Orthorhombic InAl3Se2Te4 from first principles

InAl3Se2Te4 was modelled from InSb3Se2Te4 (Imm2; itself made from Sb2Te3 by substitution) by replacing Sb by Al.

VASP relaxed the cell in r2SCAN, with PBE PAW potentials (Al, Se, In_d, Te), a 450 eV cutoff, Gaussian smearing of 0.1 eV. That geometry also served for the hybrid HSE06 (VASP). A copy was also relaxed with PBEsol (GPAW) and the machine-learned potential PET-OMat-S.

Computing times, on virtual CPUs of a shared Intel Xeon server
Method | k-points | One run
r2SCAN (VASP) | 8×8×8 | not given
r2SCAN (GPAW) | 8×8×8 | 29 min on 8 CPUs
PBEsol (GPAW) | 8×8×8 | 6.2 min on 8 CPUs
HSE06 (VASP) | 8×8×8 | not given
PET-OMat-S | n/a | under 1 s on 1 CPU
One run is the wall time to compute the 10-atom cell from scratch, at fixed geometry with those k-points, plus any analysis of its bands, orbitals and charges, which differs between methods. HSE06 (VASP) takes its exact exchange from every second k-point along each axis.

A machine-learned potential finds that this structure, once disturbed, distorts and gains at least 152 meV per atom. HSE06 tends to make a metal's bands too wide and its moments too large, so a GGA is often nearer to measurement. The density of states is a broadened average over interpolated bands, and can be 20% or more from the value at the Fermi level itself.

data_InAl3Se2Te4
_symmetry_space_group_name_H-M 'Imm2'
_symmetry_Int_Tables_number 44
_cell_length_a 4.031
_cell_length_b 5.934
_cell_length_c 21.45
_cell_angle_alpha 90
_cell_angle_beta 90
_cell_angle_gamma 90
loop_
_atom_site_label
_atom_site_fract_x
_atom_site_fract_y
_atom_site_fract_z
Se1 0 0 0.1131
Se2 0 0 0.4984
In1 0.5 0 0.197
Al1 0 0.5 0.0928
Al2 0.5 0 0.4058
Al3 0 0.5 0.296
Te1 0 0 0.8853
Te2 0 0 0.3118
Te3 0 0 0.7001
Te4 0 0.5 0.4996

Property | r2SCAN | HSE06 | PBEsol | PET-OMat-S
Formation energy (eV/atom) | −0.185 | n/a | −0.191 | −0.167
Volume per atom (Å³) | 25.66 | n/a | 24.72 | 26.20
Density of states at E_F (states/eV per atom) | 0.43 | 0.33 | 0.42 | n/a

It has no band gap in r2SCAN. It has none in HSE06 either.

At 0 K, PET-OMat-S finds it unstable, with imaginary vibration at the zone centre (down to 116i cm⁻¹).